Relaxed structures: La3InN

In La3InN, a fraction x of the In atoms was replaced by Al. Every composition used one cell of 10 atoms with 2 of these sites, and the atoms and the lattice relaxed.

La3InN (Pm-3m), relaxed in PBEsol (VASP):
{"group": "Pm-3m", "cell": {"a": 5.064}, "sites": [["In", "1a", 0, 0, 0], ["La", "3c", 0, 0.5, 0.5], ["N", "1b", 0.5, 0.5, 0.5]]}

La3InN (Pm-3m), relaxed in optB88-vdW (CP2K):
{"group": "Pm-3m", "cell": {"a": 5.168}, "sites": [["In", "1a", 0, 0, 0], ["La", "3c", 0, 0.5, 0.5], ["N", "1b", 0.5, 0.5, 0.5]]}

La6AlInN2 (Fm-3m), relaxed in PBE (Quantum ESPRESSO):
{"group": "Fm-3m", "cell": {"a": 10.243}, "sites": [["Al", "4a", 0, 0, 0], ["In", "4b", 0, 0, 0.5], ["La", "24d", 0, 0.25, 0.25], ["N", "8c", 0.25, 0.25, 0.25]]}

La6AlInN2 (Fm-3m), relaxed in optB88-vdW (CP2K):
{"group": "Fm-3m", "cell": {"a": 10.299}, "sites": [["Al", "4a", 0, 0, 0], ["In", "4b", 0, 0, 0.5], ["La", "24d", 0, 0.25, 0.25], ["N", "8c", 0.25, 0.25, 0.25]]}

La3AlN (Pm-3m), relaxed in PBEsol (VASP):
{"group": "Pm-3m", "cell": {"a": 5.027}, "sites": [["Al", "1a", 0, 0, 0], ["La", "3c", 0, 0.5, 0.5], ["N", "1b", 0.5, 0.5, 0.5]]}
